Relaxed structures: TlBi

In TlBi, every Bi atom was replaced by P or As. Each began in the structure of TlBi, and the atoms and the lattice relaxed within its symmetry.

TlBi (Pm-3m), unstable to distortion according to a learned potential, relaxed in PBEsol (GPAW):
{"group": "Pm-3m", "cell": {"a": 3.882}, "sites": [["Bi", "1b", 0.5, 0.5, 0.5], ["Tl", "1a", 0, 0, 0]]}

TlP (Pm-3m), unstable to distortion according to a learned potential, relaxed in PBEsol (GPAW):
{"group": "Pm-3m", "cell": {"a": 3.488}, "sites": [["P", "1b", 0.5, 0.5, 0.5], ["Tl", "1a", 0, 0, 0]]}

TlAs (Pm-3m), unstable to distortion according to a learned potential, relaxed in PBEsol (GPAW):
{"group": "Pm-3m", "cell": {"a": 3.591}, "sites": [["As", "1b", 0.5, 0.5, 0.5], ["Tl", "1a", 0, 0, 0]]}
